Tb2Co21B6 (Fm-3m)

The starting structure is that of Zr2Co21B6 (Fm-3m), with Zr replaced by Tb.

VASP relaxed the atoms and the lattice in PBE, with PBE PAW potentials (B, Co, Tb_3), a 520 eV cutoff, Gaussian smearing of 0.1 eV and 4×4×4 k-points along the computed cell's own vectors. The spins are collinear and spin–orbit coupling is left out, so no moment has an orbital part. An atom's moment is the part within a sphere round it, so the atoms' moments needn't add up to the cell's. In a test, such moments on V to Ni lay typically 0.2 to 0.4 μB from measured ordered moments.

Computing times, on virtual CPUs of a shared server
Method | k-points | Work | Runs | Total CPU time
PBE (VASP) | 4×4×4 | 1 cell of 29 atoms, relaxed | 2 | 56 min
A total includes any relaxation, mostly from another method's geometry, and further runs for band edges, spin states, other properties or references, whose cells and meshes can differ.

The 4f electrons of Tb are frozen in the core, as in Tb³⁺, so no computed moment includes theirs. By Hund's rules the free ion has 9 μB, from spin and orbit together, and a crystal's field can lower that. The PBE formation energy is against the pure elements, each relaxed by the same method, and has no fitted corrections. In a test on known compounds, such values lay typically 0.05 eV per atom from measured enthalpies, and over 0.18 in one case of ten. It doesn't show whether the crystal is stable against other compounds.

The crystal is cubic (Fm-3m). Its 29-atom cell in extended XYZ format, in Å:
29
Lattice="0 5.3335 5.3335 5.3335 0 5.3335 5.3335 5.3335 0" pbc="T T T"
B 5.333 5.333 7.757
B 5.333 2.91 5.333
B 2.91 5.333 5.333
B 5.333 5.333 2.91
B 5.333 7.757 5.333
B 7.757 5.333 5.333
Co 0 0 0
Co 4.143 4.143 6.524
Co 4.143 6.524 4.143
Co 6.524 4.143 4.143
Co 6.524 6.524 6.524
Co 6.524 6.524 4.143
Co 6.524 4.143 6.524
Co 4.143 6.524 6.524
Co 4.143 4.143 4.143
Co 1.788 1.788 0
Co 1.788 5.333 3.545
Co 5.333 1.788 3.545
Co 1.788 3.545 5.333
Co 1.788 0 1.788
Co 5.333 3.545 1.788
Co 3.545 1.788 5.333
Co 3.545 5.333 1.788
Co 0 1.788 1.788
Co 3.545 3.545 0
Co 3.545 0 3.545
Co 0 3.545 3.545
Tb 8 8 8
Tb 2.667 2.667 2.667

Spin moments in μB, without the 4f electrons of Tb, in the same order of atoms:
PBE: −0.08 −0.08 −0.08 −0.08 −0.08 −0.08 1.66 0.77 0.77 0.77 0.77 0.77 0.77 0.77 0.77 1.28 1.28 1.28 1.28 1.28 1.28 1.28 1.28 1.28 1.28 1.28 1.28 −0.27 −0.27

Net spin moment of the 29-atom cell, without the 4f electrons of Tb: PBE gives 21.87 μB
Formation energy: PBE gives −0.191 eV/atom
Volume: PBE gives 10.46 Å³ per atom

In PBE the state given has parallel spins, and no gap or one of under 0.1 eV. Its spins started with sizes of 2.5 μB on Co. The crystal was relaxed from a start with parallel spins. No other order was tried, so the true one is left open. The relaxation kept the symmetry of the atoms and their starting spins. Any distortions of under 0.02 Å were then averaged out.